Relaxed structures: GeTiO4

In GeTiO4, every Ti atom was replaced by Sn or Hf. Each began in the structure of GeTiO4, and the atoms and the lattice relaxed within its symmetry.

GeTiO4 (P63mc), relaxed in LDA (Quantum ESPRESSO):
{"group": "P6_3mc", "cell": {"a": 5.722, "c": 9.332}, "sites": [["Ge", "2b", "1/3", "2/3", 0.0624], ["O", "2b", "1/3", "2/3", 0.247], ["O", "6c", 0.0054, 0.5027, 0.001], ["Ti", "2b", "1/3", "2/3", 0.4377]]}

GeTiO4 (P63mc), relaxed in r2SCAN+D3(BJ) (our DFT code):
{"group": "P6_3mc", "cell": {"a": 5.758, "c": 9.389}, "sites": [["Ge", "2b", "1/3", "2/3", 0.0624], ["O", "2b", "1/3", "2/3", 0.2466], ["O", "6c", 0.0061, 0.5031, 0.0011], ["Ti", "2b", "1/3", "2/3", 0.4377]]}

GeHfO4 (P63mc), relaxed in LDA (Quantum ESPRESSO):
{"group": "P6_3mc", "cell": {"a": 5.921, "c": 9.652}, "sites": [["Ge", "2b", "1/3", "2/3", 0.0624], ["Hf", "2b", "1/3", "2/3", 0.4378], ["O", "2b", "1/3", "2/3", 0.2409], ["O", "6c", 0.0165, 0.5082, 0.0029]]}

GeHfO4 (P63mc), relaxed in r2SCAN+D3(BJ) (our DFT code):
{"group": "P6_3mc", "cell": {"a": 5.976, "c": 9.74}, "sites": [["Ge", "2b", "1/3", "2/3", 0.0624], ["Hf", "2b", "1/3", "2/3", 0.4379], ["O", "2b", "1/3", "2/3", 0.2401], ["O", "6c", 0.018, 0.509, 0.0032]]}

GeSnO4 (P63mc), held on the lattice of GeTiO4, relaxed in r2SCAN (our DFT code):
{"group": "P6_3mc", "cell": {"a": 5.764, "c": 9.4}, "sites": [["Ge", "2b", "1/3", "2/3", 0.0628], ["O", "2b", "1/3", "2/3", 0.241], ["O", "6c", 0.0173, 0.5087, 0.0026], ["Sn", "2b", "1/3", "2/3", 0.4383]]}

GeSnO4 (P63mc), held on the lattice of GeTiO4, relaxed in PBEsol (our DFT code):
{"group": "P6_3mc", "cell": {"a": 5.77, "c": 9.415}, "sites": [["Ge", "2b", "1/3", "2/3", 0.0634], ["O", "2b", "1/3", "2/3", 0.2417], ["O", "6c", 0.0176, 0.5088, 0.002], ["Sn", "2b", "1/3", "2/3", 0.4388]]}
